Relaxed structures from a DFT study of Nb on Si's site in Si3N4 (P63/m)

They can include metastable forms and reference structures, such as a clean host or a free molecule. Learned potentials proposed many of the starting structures, and made any amorphous part.

A periodic cell (N48NbSi35, charge +1), relaxed in r2SCAN:
84
Lattice="3.8028 -6.5866 5.8122 -7.6055 0 5.8122 -3.8028 -6.5866 -5.8122" pbc="T T T"
N -2.77 -8.771 -2.178
N -2.422 -4.602 -2.17
N -6.24 -6.42 -2.137
Si -4.013 -3.921 -2.081
N -1.122 -11.041 -0.926
Si -3.578 -9.283 -0.734
N -5.146 -8.553 -0.71
N -9.005 -6.8 -0.733
N -1.439 -6.769 -0.733
Si -6.219 -5.446 -0.701
Si -1.583 -5.041 -0.714
N -4.815 -4.431 -0.66
N -1.372 -1.961 -0.737
Nb -0.33 -10.494 0.728
N -2.691 -8.858 0.729
N -7.592 -8.779 0.721
N 0.042 -8.613 0.724
Si -6.003 -8.107 0.731
Si -8.975 -7.741 0.725
Si -1.403 -7.667 0.729
N -6.2 -6.389 0.744
N -2.411 -4.592 0.739
N -3.79 -2.19 0.727
Si -2.195 -1.521 0.726
Si -4.001 -3.907 0.763
Si -2.514 -12.076 2.233
Si -5.422 -11.667 2.162
N -3.837 -10.989 2.177
Si -3.583 -9.282 2.19
N -5.152 -8.55 2.176
N -9.007 -6.798 2.187
N -1.443 -6.772 2.192
Si -6.21 -5.435 2.185
Si 1.384 -5.416 2.161
Si -9.155 -5.082 2.218
Si -1.586 -5.043 2.191
N -7.586 -4.387 2.191
N -4.817 -4.411 2.191
N 0.007 -4.381 2.185
Si -7.378 -2.672 2.18
Si 0.221 -2.666 2.177
N -1.363 -1.959 2.184
N -1.123 -11.051 2.379
Si -7.812 -10.487 3.538
N -6.239 -11.209 3.621
N -7.593 -8.78 3.638
N -2.773 -8.775 3.633
N -0.007 -8.801 3.623
Si -5.995 -8.097 3.63
Si 1.589 -8.128 3.615
Si -8.985 -7.741 3.638
Si -1.383 -7.744 3.631
N -6.194 -6.379 3.635
N 1.358 -6.415 3.585
N -2.427 -4.605 3.636
Si -4.01 -3.909 3.627
N -6.578 -2.17 3.629
N -3.792 -2.203 3.629
Si -2.2 -1.544 3.648
Si -5.17 -1.164 3.628
Si -5.357 -11.674 5.046
Si 1.292 -5.487 5.031
N -3.787 -10.977 5.075
Si -3.577 -9.263 5.086
N -5.158 -8.551 5.08
N -1.398 -6.798 5.084
Si -6.215 -5.407 5.069
Si -1.616 -5.077 5.083
N -7.599 -4.377 5.085
N -4.824 -4.389 5.061
N -0.03 -4.403 5.086
Si -7.386 -2.66 5.083
N -6.16 -11.245 6.539
N -2.773 -8.765 6.537
Si -5.937 -8.032 6.529
Si -1.374 -7.747 6.537
N 1.434 -6.363 6.537
N -6.147 -6.333 6.52
N -2.447 -4.629 6.528
Si -4.017 -3.903 6.5
N -6.581 -2.164 6.537
N -4.825 -4.397 7.936
N -5.163 -8.557 7.98
N -1.392 -6.796 7.987

A periodic cell (N48NbSi35, charge -1, atomic moments summing to 1.4 μB), relaxed in r2SCAN:
84
Lattice="3.8028 -6.5866 5.8122 -7.6055 0 5.8122 -3.8028 -6.5866 -5.8122" pbc="T T T"
N -2.772 -8.762 -2.171
N -2.379 -4.562 -2.155
N -6.297 -6.442 -2.119
Si -4.003 -3.975 -2.082
N -1.098 -11.153 -1.024
Si -3.562 -9.298 -0.724
N -5.134 -8.552 -0.699
N -9.008 -6.794 -0.727
N -1.481 -6.743 -0.739
Si -6.228 -5.449 -0.703
Si -1.569 -5.021 -0.717
N -1.374 -1.965 -0.733
N -4.8 -4.465 -0.631
Nb -0.517 -10.332 0.736
N -2.671 -8.851 0.735
N -7.586 -8.77 0.722
N 0.058 -8.433 0.746
Si -5.994 -8.103 0.742
Si -8.974 -7.721 0.735
Si -1.397 -7.618 0.739
N -3.796 -2.205 0.739
Si -2.204 -1.524 0.731
N -6.202 -6.39 0.758
N -2.391 -4.57 0.75
Si -3.998 -3.921 0.772
Si -2.464 -12.072 2.229
Si -5.398 -11.663 2.176
N -3.818 -10.998 2.169
Si -3.567 -9.3 2.194
N -5.139 -8.546 2.186
N -8.996 -6.791 2.2
N -1.506 -6.75 2.222
Si -6.223 -5.433 2.198
Si 1.41 -5.409 2.182
Si -9.199 -5.052 2.176
Si -1.577 -5.029 2.206
N -7.585 -4.387 2.209
N -4.807 -4.429 2.205
N 0.019 -4.376 2.192
Si -7.378 -2.678 2.191
Si 0.227 -2.66 2.186
N -1.363 -1.966 2.193
N -1.074 -11.195 2.482
N -6.197 -11.186 3.618
Si -7.793 -10.523 3.559
N -2.771 -8.786 3.64
N -0.02 -8.829 3.638
Si -5.993 -8.105 3.649
Si 1.57 -8.139 3.612
Si -1.381 -7.756 3.636
Si -8.976 -7.737 3.647
N 1.297 -6.438 3.576
Si -4.001 -3.903 3.631
N -6.566 -2.174 3.64
N -3.791 -2.204 3.628
Si -5.164 -1.151 3.64
N -7.589 -8.789 3.651
N -6.191 -6.379 3.651
N -2.414 -4.582 3.651
Si -2.201 -1.54 3.659
Si 1.336 -5.481 5.042
Si -5.398 -11.645 5.106
N -3.786 -10.98 5.084
Si -3.576 -9.275 5.094
N -5.133 -8.523 5.09
N -1.422 -6.805 5.092
Si -6.193 -5.397 5.082
Si -1.602 -5.079 5.094
N -7.579 -4.37 5.107
N -4.807 -4.375 5.06
N -0.024 -4.41 5.091
Si -7.384 -2.651 5.09
N -6.174 -11.215 6.546
N -2.766 -8.778 6.547
Si -5.932 -8.01 6.541
Si -1.374 -7.753 6.544
N 1.383 -6.397 6.539
N -6.07 -6.295 6.528
N -2.432 -4.624 6.536
Si -4.001 -3.898 6.506
N -6.578 -2.155 6.545
N -4.808 -4.382 7.928
N -5.139 -8.53 7.993
N -1.412 -6.8 7.99

A periodic cell (N48NbSi35, charge -3), relaxed in r2SCAN:
84
Lattice="3.8028 -6.5866 5.8122 -7.6055 0 5.8122 -3.8028 -6.5866 -5.8122" pbc="T T T"
N -2.808 -8.723 -2.214
N -6.348 -6.424 -2.156
N -2.263 -4.497 -2.124
Si -3.932 -4.082 -2.095
N -1.114 -11.036 -0.922
Si -3.627 -9.254 -0.774
N -1.449 -6.717 -0.76
N -5.203 -8.554 -0.741
N -9.038 -6.777 -0.733
Si -6.26 -5.46 -0.737
Si -1.516 -5.011 -0.705
N -4.796 -4.494 -0.656
N -1.374 -1.987 -0.746
N -2.726 -8.737 0.577
N -7.615 -8.767 0.692
N 0.034 -8.486 0.686
Si -8.979 -7.707 0.724
Si -1.391 -7.634 0.704
N -6.23 -6.383 0.732
N -3.819 -2.229 0.709
Si -2.227 -1.548 0.706
Si -5.984 -8.115 0.773
N -2.383 -4.58 0.75
Si -4.005 -3.943 0.752
Nb -0.687 -10.336 0.965
Si -2.355 -12.007 2.124
Si -2.929 -9.623 2.099
Si -5.409 -11.644 2.205
N -3.833 -11.07 2.237
N -5.176 -8.563 2.161
N -9.005 -6.769 2.184
N -1.461 -6.763 2.203
Si -6.223 -5.447 2.183
Si 1.414 -5.415 2.194
Si -9.196 -5.027 2.161
Si -1.574 -5.046 2.209
N -7.568 -4.381 2.204
N -4.801 -4.441 2.194
N 0.018 -4.375 2.192
Si -7.384 -2.675 2.169
Si 0.203 -2.648 2.165
N -1.4 -1.982 2.172
N -0.689 -11.67 2.506
N -6.246 -11.2 3.642
Si -7.815 -10.481 3.614
N -0.001 -8.89 3.588
N -7.612 -8.761 3.634
Si -5.973 -8.118 3.568
Si 1.576 -8.145 3.599
Si -1.367 -7.797 3.613
Si -8.986 -7.718 3.629
N -6.19 -6.369 3.648
N 1.336 -6.424 3.608
N -2.425 -4.602 3.647
Si -4.005 -3.907 3.627
N -6.58 -2.167 3.629
N -3.821 -2.206 3.601
Si -2.241 -1.504 3.635
Si -5.179 -1.133 3.628
N -2.755 -8.786 3.659
Si -5.427 -11.613 5.13
N -3.803 -10.969 5.086
Si -3.604 -9.263 5.055
N -5.155 -8.515 5.064
N -1.403 -6.813 5.071
Si -6.173 -5.414 5.085
Si 1.348 -5.424 5.094
Si -1.604 -5.085 5.098
N -7.535 -4.364 5.138
N -4.793 -4.386 5.068
N -0.045 -4.385 5.077
Si -7.379 -2.649 5.08
N -2.784 -8.774 6.526
Si -5.965 -8.045 6.511
Si -1.39 -7.754 6.53
N 1.359 -6.449 6.496
N -6.079 -6.313 6.538
N -2.445 -4.64 6.539
Si -4.003 -3.888 6.526
N -6.594 -2.137 6.534
N -6.177 -11.147 6.559
N -5.144 -8.524 7.972
N -1.459 -6.804 7.977
N -4.811 -4.376 7.96

A periodic cell (N48NbSi35, charge -2, atomic moments summing to 0.8 μB), relaxed in r2SCAN:
84
Lattice="3.8028 -6.5866 5.8122 -7.6055 0 5.8122 -3.8028 -6.5866 -5.8122" pbc="T T T"
N -2.776 -8.754 -2.17
N -6.312 -6.409 -2.18
N -2.339 -4.547 -2.135
Si -3.963 -3.973 -2.06
N -1.021 -11.185 -1.071
Si -6.236 -5.451 -0.752
Si -3.583 -9.283 -0.724
N -5.149 -8.521 -0.714
N -9.021 -6.789 -0.73
N -1.475 -6.745 -0.738
Si -1.549 -5.025 -0.707
N -1.375 -2 -0.728
N -4.796 -4.483 -0.632
Nb -0.613 -10.378 0.736
N -7.59 -8.766 0.713
N -2.7 -8.818 0.728
N 0.033 -8.465 0.744
Si -6.001 -8.086 0.731
Si -8.979 -7.716 0.733
Si -1.398 -7.629 0.742
N -6.221 -6.377 0.741
N -3.821 -2.252 0.746
Si -2.226 -1.588 0.732
N -2.387 -4.585 0.757
Si -4.008 -3.959 0.776
Si -2.394 -11.98 2.074
Si -5.371 -11.661 2.172
N -3.815 -10.975 2.175
Si -3.577 -9.287 2.184
N -5.145 -8.52 2.18
N -9.002 -6.785 2.197
N -1.501 -6.756 2.227
Si -6.238 -5.432 2.192
Si 1.423 -5.419 2.225
Si -9.213 -5.042 2.172
Si -1.567 -5.035 2.215
N -7.593 -4.381 2.207
N -4.81 -4.45 2.213
N 0.027 -4.384 2.194
Si -7.392 -2.671 2.193
Si 0.225 -2.67 2.191
N -1.373 -2.001 2.194
N -0.959 -11.27 2.523
Si -7.759 -10.514 3.534
N -6.168 -11.167 3.603
N -7.589 -8.778 3.629
N -2.775 -8.783 3.637
Si -5.997 -8.096 3.647
Si 1.571 -8.102 3.636
Si -1.377 -7.759 3.642
Si -8.979 -7.733 3.645
N 1.307 -6.41 3.633
Si -3.999 -3.904 3.63
N -6.569 -2.175 3.642
N -3.795 -2.202 3.624
Si -2.212 -1.496 3.636
Si -5.165 -1.146 3.635
N -0.012 -8.823 3.661
N -6.198 -6.373 3.655
N -2.42 -4.592 3.651
Si -5.407 -11.634 5.108
N -3.792 -10.973 5.089
Si -3.584 -9.272 5.092
N -5.143 -8.519 5.092
N -1.435 -6.808 5.097
Si -6.182 -5.407 5.101
Si -1.591 -5.079 5.09
N -7.56 -4.377 5.124
N -4.799 -4.381 5.061
N -0.035 -4.388 5.074
Si -7.382 -2.659 5.094
Si 1.391 -5.393 5.185
N -6.195 -11.211 6.545
N -2.778 -8.776 6.548
Si -1.372 -7.762 6.545
N 1.328 -6.5 6.535
N -6.072 -6.306 6.55
N -2.422 -4.618 6.533
Si -3.992 -3.897 6.501
N -6.58 -2.155 6.55
Si -5.962 -8.028 6.551
N -4.8 -4.376 7.917
N -5.151 -8.522 8.005
N -1.428 -6.802 7.985

A periodic cell (N48NbSi35, atomic moments summing to 0.8 μB), relaxed in r2SCAN:
84
Lattice="3.8028 -6.5866 5.8122 -7.6055 0 5.8122 -3.8028 -6.5866 -5.8122" pbc="T T T"
N -2.768 -8.762 -2.17
N -2.407 -4.587 -2.159
N -6.251 -6.426 -2.127
Si -4.004 -3.924 -2.06
N -1.131 -11.039 -0.989
Si -3.566 -9.29 -0.725
N -5.135 -8.549 -0.701
N -8.997 -6.803 -0.732
N -1.457 -6.756 -0.73
Si -6.219 -5.443 -0.698
Si -1.576 -5.032 -0.713
N -1.368 -1.962 -0.729
N -4.806 -4.437 -0.633
Nb -0.441 -10.467 0.739
N -2.674 -8.864 0.738
N -7.583 -8.775 0.721
N 0.03 -8.552 0.738
Si -5.993 -8.102 0.74
Si -8.969 -7.732 0.732
Si -1.396 -7.646 0.74
N -2.398 -4.578 0.75
N -3.787 -2.191 0.741
Si -2.193 -1.517 0.734
N -6.198 -6.386 0.755
Si -3.996 -3.909 0.778
Si -2.483 -12.061 2.237
Si -5.41 -11.667 2.175
N -3.83 -10.994 2.177
Si -3.572 -9.292 2.197
N -5.139 -8.543 2.184
N -8.995 -6.797 2.197
N -1.47 -6.76 2.213
Si -6.217 -5.431 2.196
Si 1.401 -5.413 2.173
Si -9.179 -5.071 2.195
Si -1.578 -5.034 2.203
N -7.589 -4.387 2.202
N -4.812 -4.417 2.204
N 0.017 -4.378 2.194
Si -7.382 -2.675 2.19
Si 0.229 -2.662 2.186
N -1.358 -1.962 2.192
N -1.131 -11.055 2.459
Si -7.797 -10.488 3.536
N -6.223 -11.204 3.624
N -7.584 -8.775 3.633
N -2.775 -8.773 3.643
Si -5.989 -8.095 3.641
Si 1.587 -8.125 3.622
Si -8.977 -7.736 3.645
Si -1.383 -7.744 3.643
N -6.189 -6.376 3.647
N 1.347 -6.419 3.589
N -2.418 -4.593 3.648
Si -4.004 -3.907 3.634
N -6.571 -2.172 3.637
N -3.786 -2.205 3.632
Si -5.163 -1.161 3.635
N -0.007 -8.798 3.652
Si -2.195 -1.54 3.656
Si 1.325 -5.469 5.041
Si -5.377 -11.666 5.083
N -3.786 -10.979 5.083
Si -3.58 -9.268 5.094
N -5.152 -8.541 5.091
N -1.409 -6.797 5.096
Si -6.205 -5.405 5.082
Si -1.606 -5.075 5.094
N -7.589 -4.374 5.1
N -4.815 -4.386 5.064
N -0.025 -4.406 5.094
Si -7.381 -2.657 5.09
N -6.169 -11.264 6.544
N -2.772 -8.771 6.547
Si -5.957 -8.038 6.54
Si -1.375 -7.751 6.545
N 1.437 -6.368 6.543
N -6.125 -6.325 6.529
N -2.437 -4.625 6.536
Si -4.006 -3.9 6.501
N -6.575 -2.16 6.544
N -4.813 -4.389 7.927
N -5.158 -8.547 7.99
N -1.399 -6.799 7.991

A periodic cell (N48NbSi35, charge -5), relaxed in r2SCAN:
84
Lattice="3.8028 -6.5866 5.8122 -7.6055 0 5.8122 -3.8028 -6.5866 -5.8122" pbc="T T T"
N -2.781 -8.682 -2.176
N -6.236 -6.386 -2.186
N -2.32 -4.594 -1.918
N -1.195 -10.905 -0.893
N -8.921 -6.699 -0.797
Si -6.202 -5.367 -0.76
Si -3.57 -9.24 -0.721
N -5.171 -8.522 -0.717
N -4.75 -4.433 -0.748
N -1.327 -1.928 -0.72
N -1.337 -6.825 -0.644
Si -1.511 -5.114 -0.585
N -7.656 -8.665 0.715
N -2.781 -8.731 0.727
Si -6.072 -8.057 0.734
N -6.173 -6.318 0.716
Si -3.976 -3.942 0.683
N -3.754 -2.211 0.712
Si -2.179 -1.472 0.724
N 0.115 -8.744 0.772
Si -1.273 -7.837 0.762
Si -9.351 -7.366 0.783
N -2.385 -4.632 0.822
Nb 0.259 -11.055 0.852
N -10.781 -6.265 0.913
N -3.935 -10.984 2.11
Si -2.519 -11.969 2.19
Si -3.547 -9.301 2.176
N -5.151 -8.519 2.164
N -1.376 -6.812 2.2
Si -6.243 -5.398 2.179
Si -1.56 -5.101 2.232
N -4.801 -4.397 2.155
N 0.014 -4.386 2.232
Si 0.235 -2.661 2.193
Si -7.345 -2.642 2.202
N -1.362 -1.959 2.185
N -8.795 -6.687 2.324
Si -9.287 -4.928 2.285
N -7.563 -4.324 2.267
N -1.411 -10.777 2.375
Si -0.092 -10.56 3.423
N -6.282 -11.22 3.469
N -2.802 -8.686 3.637
Si -5.977 -8.089 3.629
Si 1.606 -8.097 3.628
Si -1.334 -7.778 3.632
N -6.123 -6.351 3.643
N 1.375 -6.383 3.615
N -2.445 -4.638 3.633
Si -4.009 -3.89 3.597
N -3.776 -2.19 3.589
Si -2.2 -1.494 3.64
Si -7.824 -10.484 3.653
N -7.556 -8.768 3.66
N 0.044 -8.795 3.653
Si -8.91 -7.704 3.664
N -6.539 -2.142 3.664
Si -5.134 -1.106 3.657
N -3.789 -10.928 5.006
N -4.815 -4.337 5.045
Si -5.52 -11.52 5.062
Si -3.568 -9.242 5.079
N -5.116 -8.483 5.09
N -1.389 -6.797 5.08
Si -6.159 -5.407 5.095
Si 1.36 -5.379 5.06
Si -1.626 -5.071 5.082
N -0.064 -4.368 5.082
Si -7.357 -2.672 5.111
N -7.547 -4.393 5.162
N -2.743 -8.755 6.538
Si -1.331 -7.759 6.524
N 1.322 -6.356 6.528
N -6.088 -6.328 6.546
N -2.523 -4.631 6.465
Si -4.058 -3.76 6.516
Si -5.985 -8.081 6.552
N -6.542 -2.261 6.56
Si -1.681 -5.087 7.899
N -5.086 -8.464 8.011
N -1.404 -6.811 7.956
Si -6.172 -5.391 8
N -4.83 -4.325 7.95

A periodic cell (N48NbSi35, charge -4, atomic moments summing to 0.7 μB), relaxed in r2SCAN:
84
Lattice="3.8028 -6.5866 5.8122 -7.6055 0 5.8122 -3.8028 -6.5866 -5.8122" pbc="T T T"
N -2.782 -8.687 -2.179
N -6.223 -6.383 -2.162
N -2.417 -4.609 -1.982
N -1.192 -10.916 -0.927
N -8.845 -6.705 -0.823
Si -3.571 -9.235 -0.72
N -5.173 -8.524 -0.71
N -1.354 -6.812 -0.662
Si -6.234 -5.392 -0.724
N -1.339 -1.932 -0.72
Si -1.561 -5.1 -0.632
N -4.81 -4.395 -0.65
Nb 0.213 -11.149 0.749
N -7.67 -8.668 0.713
N -2.776 -8.731 0.731
Si -6.08 -8.063 0.733
Si -9.287 -7.417 0.745
N -6.178 -6.328 0.74
N -3.757 -2.187 0.73
Si -2.173 -1.461 0.73
N 0.099 -8.769 0.769
Si -1.274 -7.829 0.751
N -10.734 -6.309 0.776
N -2.404 -4.626 0.804
Si -3.985 -3.91 0.757
N -3.855 -10.956 2.134
Si -2.451 -11.968 2.216
Si -3.583 -9.249 2.17
N -5.17 -8.514 2.169
N -1.376 -6.804 2.19
Si -6.251 -5.401 2.196
Si 1.419 -5.399 2.182
Si -1.565 -5.092 2.217
N -4.819 -4.389 2.192
N 0.008 -4.382 2.22
Si 0.237 -2.66 2.186
Si -7.354 -2.632 2.201
N -1.354 -1.945 2.185
N -8.803 -6.703 2.306
Si -9.261 -4.96 2.255
N -7.576 -4.322 2.253
N -1.198 -10.907 2.409
N -6.251 -11.198 3.468
Si -7.816 -10.485 3.619
N -7.563 -8.771 3.65
N -2.79 -8.7 3.627
Si -5.991 -8.085 3.641
Si 1.605 -8.092 3.632
Si -1.347 -7.748 3.628
N 1.362 -6.385 3.613
N -2.444 -4.636 3.628
Si -4.011 -3.893 3.623
N -3.769 -2.196 3.59
Si -2.194 -1.496 3.644
Si -5.121 -1.108 3.637
Si -0.198 -10.511 3.672
N 0.028 -8.78 3.687
Si -8.919 -7.709 3.657
N -6.143 -6.352 3.65
N -6.543 -2.132 3.657
Si -5.465 -11.544 5.028
N -3.779 -10.917 5.024
Si -3.569 -9.228 5.082
N -5.12 -8.48 5.091
N -1.395 -6.783 5.079
Si -6.191 -5.405 5.097
Si 1.351 -5.384 5.051
Si -1.621 -5.055 5.077
N -7.588 -4.388 5.123
N -4.824 -4.353 5.061
N -0.055 -4.362 5.078
Si -7.364 -2.668 5.104
N -2.748 -8.739 6.54
Si -1.338 -7.738 6.526
N -6.126 -6.334 6.542
N 1.355 -6.335 6.538
N -2.486 -4.594 6.475
Si -4.054 -3.774 6.517
Si -6.004 -8.087 6.551
N -6.533 -2.281 6.551
Si -1.624 -5.059 7.903
N -4.827 -4.352 7.941
N -5.107 -8.474 8.01
N -1.384 -6.786 7.952

A periodic cell (N96NbSi71, charge +1), relaxed in r2SCAN:
168
Lattice="0 13.1731 0 11.4083 6.5866 0 -3.8028 6.5866 -11.6244" pbc="T T T"
N -2.376 8.513 -10.898
N 1.015 10.992 -10.899
N 3.803 10.985 -10.896
Si -2.148 11.734 -10.902
Si 5.399 11.652 -10.897
Si 2.415 12.011 -10.901
N -2.35 13.435 -10.904
N 5.226 13.396 -10.899
N 1.341 15.127 -10.903
Si -0.227 15.858 -10.906
Nb 7.261 15.85 -10.896
N 4.896 17.489 -10.895
N -2.789 17.597 -10.898
N 0.004 17.57 -10.899
N 7.636 17.729 -10.896
Si 1.593 18.244 -10.894
Si -1.379 18.606 -10.897
Si 6.188 18.674 -10.894
N 1.403 19.966 -10.89
N 5.18 21.746 -10.891
Si 3.593 22.44 -10.889
N -1.373 11.212 -9.451
Si 2.168 14.679 -9.451
N -1.408 6.373 -9.435
Si -1.564 8.086 -9.405
N 0.005 8.784 -9.433
N 2.785 8.758 -9.443
Si 0.212 10.5 -9.443
N 6.226 11.21 -9.438
N 2.39 12.96 -9.449
Si 5.081 14.272 -9.39
Si -2.421 14.356 -9.445
N -1.029 15.376 -9.448
N 3.756 15.356 -9.448
Si 4.008 17.064 -9.432
N 2.443 17.799 -9.449
N 6.154 19.572 -9.43
Si 1.387 20.912 -9.439
Si 6.006 21.302 -9.433
N 7.599 21.967 -9.443
Si 7.814 23.684 -9.443
N 6.474 15.3 -9.244
Si -1.383 5.423 -7.98
N -2.436 8.551 -7.974
Si 3.582 9.25 -7.985
N 1.011 10.995 -7.992
N 3.788 10.961 -7.992
Si 5.379 11.622 -7.975
Si -2.218 11.656 -7.998
Si 2.416 12.009 -7.991
N -2.405 13.379 -8.011
N 1.358 15.134 -7.996
Si -0.216 15.855 -8.003
N 0.006 17.567 -7.992
N 4.816 17.57 -7.987
N 7.594 17.555 -7.996
Si 1.597 18.242 -7.991
Si 6.208 18.603 -7.985
N 1.41 19.964 -7.99
N 5.173 21.738 -7.981
N 8.62 24.171 -7.986
N 5.152 13.337 -7.949
Si 7.389 15.842 -7.886
N -1.03 15.345 -6.566
Si 8.978 20.909 -6.556
N -1.412 6.375 -6.53
Si 1.375 7.736 -6.535
Si -1.593 8.097 -6.517
N -0.006 8.777 -6.535
N 2.778 8.751 -6.536
Si 0.202 10.494 -6.541
Si 7.811 10.493 -6.534
N -1.386 11.195 -6.55
N 6.224 11.191 -6.527
N 2.383 12.959 -6.543
Si 5.166 14.31 -6.507
Si 2.204 14.682 -6.549
N 6.576 15.324 -6.469
N 3.795 15.359 -6.541
Si 4.004 17.075 -6.533
N 2.425 17.786 -6.537
N 6.184 19.547 -6.536
Si 6.009 21.275 -6.533
N 7.6 21.95 -6.54
N -0.005 4.383 -5.088
Si 1.585 5.063 -5.086
Si -1.388 5.423 -5.08
N 1.403 6.787 -5.083
N 5.17 8.549 -5.085
Si 3.586 9.254 -5.088
N 1.009 10.993 -5.091
N 3.794 10.969 -5.087
N 8.618 10.991 -5.081
Si 5.386 11.641 -5.074
Si 2.414 12.01 -5.092
N 5.197 13.364 -5.061
N 1.371 15.14 -5.102
N 8.977 15.138 -5.069
Si -0.214 15.841 -5.13
N 4.812 17.576 -5.085
N 7.596 17.553 -5.08
Si 9.188 18.229 -5.095
Si 6.214 18.595 -5.084
N 9.002 19.952 -5.111
Si 7.392 15.836 -5.039
Si 2.209 14.683 -3.654
N -1.03 15.326 -3.7
Si 8.969 20.897 -3.664
N 2.418 4.613 -3.63
N 6.185 6.372 -3.634
Si 1.377 7.739 -3.634
Si 6.003 8.096 -3.635
N -0.003 8.776 -3.629
N 2.776 8.761 -3.637
N 7.596 8.772 -3.635
Si 0.206 10.493 -3.638
Si 7.808 10.488 -3.633
N 6.228 11.195 -3.624
N 2.388 12.961 -3.64
N 9.991 12.96 -3.626
Si 5.175 14.318 -3.616
Si 9.816 14.688 -3.623
N 6.578 15.334 -3.602
N 3.796 15.363 -3.633
Si 4.004 17.08 -3.634
N 10.027 17.776 -3.644
Si -0.217 2.672 -2.283
N -0.009 4.384 -2.172
Si 1.587 5.073 -2.181
Si 6.218 5.422 -2.185
N 1.401 6.795 -2.175
N 5.159 8.546 -2.187
Si 3.585 9.268 -2.192
N 1.014 10.998 -2.186
N 3.808 10.98 -2.183
N 8.62 10.984 -2.178
Si 5.399 11.653 -2.172
Si 2.42 12.009 -2.191
Si 10.011 12.016 -2.178
N 5.21 13.374 -2.163
N 1.366 15.138 -2.198
N 8.978 15.152 -2.176
Si 7.387 15.836 -2.162
N 7.591 17.547 -2.175
N 4.813 17.581 -2.183
Si 9.182 18.208 -2.195
N 8.955 19.923 -2.223
N 10.277 8.715 -0.926
Si 8.884 7.686 -0.783
Si 2.239 14.672 -0.767
Si 4.015 3.913 -0.731
N 2.431 4.626 -0.728
N 6.192 6.373 -0.73
Si 1.383 7.77 -0.74
Si 5.97 8.092 -0.731
N -0.006 8.794 -0.727
N 2.775 8.79 -0.741
N 7.558 8.769 -0.728
Si 0.208 10.51 -0.729
Si 7.811 10.477 -0.734
N 6.245 11.211 -0.714
N 2.394 12.959 -0.736
N 9.958 12.985 -0.733
Si 5.189 14.325 -0.717
Si 9.81 14.716 -0.725
N 6.587 15.343 -0.709
N 3.808 15.37 -0.736
N 10.028 17.797 -0.733
